Relaxed structures: Ba3IrC3N3

Films of Ba3IrC3N3 with (0001) faces were cut to different thicknesses. Each has the bulk's composition, and bare surfaces. The in-plane lattice was held at the bulk's, and all atoms relaxed.

Ba3IrC3N3 (P63/m), relaxed in r2SCAN:
{"group": "P6_3/m", "cell": {"a": 9.264, "c": 5.794}, "sites": [["Ba", "6h", 0.0717, 0.6957, 0.75], ["C", "6h", 0.1478, 0.6996, 0.25], ["Ir", "2c", "1/3", "2/3", 0.25], ["N", "6h", 0.0303, 0.7263, 0.25]]}

Ba3IrC3N3 (P63/m), relaxed in PBEsol:
{"group": "P6_3/m", "cell": {"a": 9.19, "c": 5.709}, "sites": [["Ba", "6h", 0.0702, 0.6945, 0.75], ["C", "6h", 0.1465, 0.6994, 0.25], ["Ir", "2c", "1/3", "2/3", 0.25], ["N", "6h", 0.027, 0.7257, 0.25]]}

Ba3IrC3N3 (P63/m), relaxed in r2SCAN+SOC:
{"group": "P6_3/m", "cell": {"a": 9.264, "c": 5.792}, "sites": [["Ba", "6h", 0.0716, 0.6957, 0.75], ["C", "6h", 0.1477, 0.6994, 0.25], ["Ir", "2c", "1/3", "2/3", 0.25], ["N", "6h", 0.0302, 0.726, 0.25]]}

The (0001) surface of Ba3IrC3N3 (P63/m), 5.7 Å film, relaxed in r2SCAN:
20
Lattice="9.267 0 0 -4.6335 8.0254 0 0 0 15.8547" pbc="T T F"
N 2.748 0.184 6.529
C 3.515 1.152 6.518
N 7.734 2.288 6.529
C 6.512 2.469 6.518
C 3.873 4.405 6.518
N 3.419 5.554 6.529
Ba 1.172 2.933 6.574
Ba -2.679 5.544 6.574
Ba 1.507 7.574 6.574
Ir 4.633 2.675 6.735
Ir 0 5.35 9.12
Ba 3.126 0.452 9.281
N 1.214 2.472 9.326
Ba 7.313 2.482 9.281
C 0.76 3.62 9.337
Ba 3.462 5.092 9.281
C -1.878 5.557 9.337
N -3.1 5.738 9.326
C 1.118 6.874 9.337
N 1.886 7.841 9.326

The (0001) surface of Ba3IrC3N3 (P63/m), 5.7 Å film, relaxed in PBEsol:
20
Lattice="9.19 0 0 -4.595 7.9588 0 0 0 15.8547" pbc="T T F"
N 2.725 0.147 6.548
C 3.483 1.131 6.524
N 7.7 2.287 6.548
C 6.469 2.45 6.524
C 3.833 4.377 6.524
N 3.36 5.525 6.548
Ba 1.172 2.92 6.605
Ba -2.652 5.484 6.605
Ba 1.48 7.513 6.605
Ir 4.595 2.653 6.737
Ir 0 5.306 9.118
Ba 3.115 0.446 9.25
Ba 7.247 2.475 9.25
Ba 3.423 5.038 9.25
N 1.235 2.434 9.306
C 0.762 3.582 9.331
C -1.874 5.508 9.331
N -3.105 5.672 9.306
C 1.112 6.827 9.331
N 1.87 7.811 9.306

The (0001) surface of Ba3IrC3N3 (P63/m), 5.7 Å film, relaxed in r2SCAN+SOC:
20
Lattice="9.2638 0 0 -4.6319 8.0227 0 0 0 15.8547" pbc="T T F"
N 2.747 0.184 6.528
C 3.514 1.152 6.519
N 7.731 2.287 6.528
C 6.509 2.468 6.519
C 3.872 4.403 6.519
N 3.418 5.552 6.528
Ba 1.171 2.933 6.574
Ba -2.677 5.542 6.574
Ba 1.506 7.57 6.574
Ir 4.632 2.674 6.738
Ir 0 5.348 9.117
Ba 3.126 0.452 9.281
N 1.214 2.471 9.327
Ba 7.309 2.481 9.281
C 0.76 3.62 9.336
Ba 3.461 5.09 9.281
C -1.877 5.555 9.336
N -3.099 5.736 9.327
C 1.117 6.871 9.336
N 1.885 7.838 9.327

The (0001) surface of Ba3IrC3N3 (P63/m), 8.6 Å film, relaxed in r2SCAN:
30
Lattice="9.267 0 0 -4.6335 8.0254 0 0 0 18.7094" pbc="T T F"
C 3.552 1.12 6.439
C 6.521 2.516 6.439
C 3.828 4.389 6.439
N 2.816 0.131 6.455
N 7.745 2.373 6.455
N 3.339 5.521 6.455
Ir 4.633 2.675 6.622
Ba 1.175 2.869 6.56
Ba -2.736 5.573 6.56
Ba 1.561 7.608 6.56
Ba 3.246 0.6 9.355
N 1.117 2.433 9.355
Ba 7.124 2.511 9.355
C 0.684 3.59 9.355
Ba 3.53 4.914 9.355
Ir 0 5.35 9.355
C -1.867 5.638 9.355
N -3.085 5.841 9.355
C 1.182 6.823 9.355
N 1.968 7.777 9.355
Ir 4.633 2.675 12.087
Ba 1.175 2.869 12.149
Ba -2.736 5.573 12.149
Ba 1.561 7.608 12.149
N 2.816 0.131 12.254
C 3.552 1.12 12.27
N 7.745 2.373 12.254
C 6.521 2.516 12.27
C 3.828 4.389 12.27
N 3.339 5.521 12.254

The (0001) surface of Ba3IrC3N3 (P63/m), 8.6 Å film, relaxed in PBEsol:
30
Lattice="9.19 0 0 -4.595 7.9588 0 0 0 18.7094" pbc="T T F"
N 2.898 0.03 6.481
C 3.531 1.092 6.484
C 6.479 2.512 6.484
N 7.715 2.494 6.481
C 3.775 4.355 6.484
N 3.172 5.434 6.481
Ba 1.18 2.975 6.596
Ba -2.608 5.449 6.596
Ba 1.428 7.493 6.596
Ir 4.595 2.653 6.68
Ba 3.193 0.596 9.355
N 1.101 2.382 9.355
Ba 7.077 2.467 9.355
C 0.677 3.548 9.355
Ba 3.514 4.896 9.355
Ir 0 5.306 9.355
C -1.86 5.599 9.355
N -3.083 5.814 9.355
C 1.184 6.771 9.355
N 1.981 7.721 9.355
Ir 4.595 2.653 12.029
Ba 1.18 2.975 12.113
Ba -2.608 5.449 12.113
Ba 1.428 7.493 12.113
N 2.898 0.03 12.228
C 3.531 1.092 12.225
C 6.479 2.512 12.225
N 7.715 2.494 12.228
C 3.775 4.355 12.225
N 3.172 5.434 12.228

The (0001) surface of Ba3IrC3N3 (P63/m), 8.6 Å film, relaxed in r2SCAN+SOC:
30
Lattice="9.2638 0 0 -4.6319 8.0227 0 0 0 18.7094" pbc="T T F"
C 3.55 1.121 6.439
C 6.518 2.514 6.439
C 3.828 4.388 6.439
N 2.804 0.14 6.456
N 7.741 2.358 6.456
N 3.351 5.525 6.456
Ir 4.632 2.674 6.621
Ba 1.172 2.854 6.563
Ba -2.746 5.581 6.563
Ba 1.574 7.611 6.563
Ba 3.248 0.599 9.355
N 1.118 2.432 9.355
Ba 7.121 2.513 9.355
C 0.683 3.589 9.355
Ba 3.527 4.91 9.355
Ir 0 5.348 9.355
C -1.865 5.637 9.355
N -3.085 5.839 9.355
C 1.182 6.82 9.355
N 1.967 7.775 9.355
Ir 4.632 2.674 12.088
Ba 1.172 2.854 12.146
Ba -2.746 5.581 12.146
Ba 1.574 7.611 12.146
N 2.804 0.14 12.253
C 3.55 1.121 12.271
N 7.741 2.358 12.253
C 6.518 2.514 12.271
C 3.828 4.388 12.271
N 3.351 5.525 12.253

The (0001) surface of Ba3IrC3N3 (P63/m), 11.4 Å film, relaxed in r2SCAN:
40
Lattice="9.267 0 0 -4.6335 8.0254 0 0 0 21.5641" pbc="T T F"
C 3.544 1.128 6.445
C 6.518 2.506 6.445
C 3.838 4.392 6.445
N 2.788 0.153 6.453
N 7.74 2.338 6.453
Ba 1.178 2.864 6.531
N 3.372 5.534 6.453
Ba -2.743 5.573 6.531
Ba 1.565 7.614 6.531
Ir 4.633 2.675 6.647
Ba 3.186 0.585 9.334
N 1.115 2.435 9.297
Ba 7.167 2.467 9.334
C 0.695 3.594 9.3
Ba 3.547 4.973 9.334
Ir 0 5.35 9.274
C -1.869 5.627 9.3
N -3.083 5.842 9.297
C 1.174 6.83 9.3
N 1.967 7.774 9.297
Ba 1.087 3.052 12.23
Ba -2.534 5.558 12.23
Ba 1.447 7.44 12.23
N 2.666 0.251 12.267
C 3.46 1.195 12.264
N 7.716 2.183 12.267
C 6.502 2.399 12.264
Ir 4.633 2.675 12.29
C 3.939 4.432 12.264
N 3.518 5.591 12.267
Ir 0 5.35 14.917
Ba 3.069 0.412 15.033
Ba 7.376 2.452 15.033
Ba 3.455 5.162 15.033
N 1.262 2.491 15.112
C 0.795 3.634 15.119
C -1.884 5.52 15.119
N -3.107 5.687 15.112
C 1.089 6.898 15.119
N 1.845 7.872 15.112

The (0001) surface of Ba3IrC3N3 (P63/m), 11.4 Å film, relaxed in PBEsol:
40
Lattice="9.19 0 0 -4.595 7.9588 0 0 0 21.5641" pbc="T T F"
N 2.84 0.067 6.502
C 3.524 1.1 6.499
N 7.712 2.426 6.502
C 6.475 2.502 6.499
C 3.786 4.357 6.499
N 3.233 5.466 6.502
Ba 1.191 2.919 6.599
Ba -2.663 5.468 6.599
Ba 1.472 7.531 6.599
Ir 4.595 2.653 6.71
Ba 3.153 0.57 9.348
N 1.11 2.387 9.31
Ba 7.12 2.446 9.348
C 0.69 3.552 9.337
Ba 3.512 4.943 9.348
Ir 0 5.306 9.322
C -1.864 5.585 9.337
N -3.083 5.804 9.31
C 1.174 6.78 9.337
N 1.973 7.727 9.31
C 3.421 1.179 12.227
C 6.459 2.374 12.227
Ir 4.595 2.653 12.242
Ba 1.083 3.016 12.216
C 3.905 4.406 12.227
Ba -2.525 5.513 12.216
Ba 1.442 7.389 12.216
N 2.622 0.232 12.254
N 7.678 2.155 12.254
N 3.485 5.572 12.254
Ir 0 5.306 14.854
Ba 3.123 0.428 14.965
Ba 7.258 2.491 14.965
Ba 3.404 5.04 14.965
N 1.362 2.493 15.062
C 0.809 3.602 15.065
N -3.117 5.533 15.062
C -1.88 5.457 15.065
C 1.071 6.859 15.065
N 1.755 7.892 15.062

The (0001) surface of Ba3IrC3N3 (P63/m), 11.4 Å film, relaxed in r2SCAN+SOC:
40
Lattice="9.2638 0 0 -4.6319 8.0227 0 0 0 21.5641" pbc="T T F"
C 3.543 1.128 6.446
C 6.515 2.504 6.446
C 3.837 4.39 6.446
N 2.785 0.154 6.453
N 7.738 2.335 6.453
Ba 1.177 2.861 6.532
N 3.373 5.534 6.453
Ba -2.742 5.573 6.532
Ba 1.565 7.611 6.532
Ir 4.632 2.674 6.648
Ba 3.187 0.585 9.335
N 1.116 2.434 9.298
Ba 7.164 2.467 9.335
C 0.694 3.593 9.3
Ba 3.546 4.97 9.335
Ir 0 5.348 9.272
C -1.867 5.625 9.3
N -3.082 5.839 9.298
C 1.173 6.827 9.3
N 1.966 7.772 9.298
Ba 1.086 3.052 12.229
Ba -2.532 5.556 12.229
Ba 1.445 7.437 12.229
N 2.666 0.251 12.266
C 3.459 1.195 12.264
N 7.714 2.183 12.266
C 6.499 2.398 12.264
Ir 4.632 2.674 12.292
C 3.938 4.43 12.264
N 3.516 5.589 12.266
Ir 0 5.348 14.916
Ba 3.067 0.411 15.032
Ba 7.374 2.45 15.032
Ba 3.455 5.161 15.032
N 1.259 2.489 15.112
C 0.795 3.633 15.118
C -1.883 5.518 15.118
N -3.106 5.688 15.112
C 1.089 6.894 15.118
N 1.847 7.868 15.112
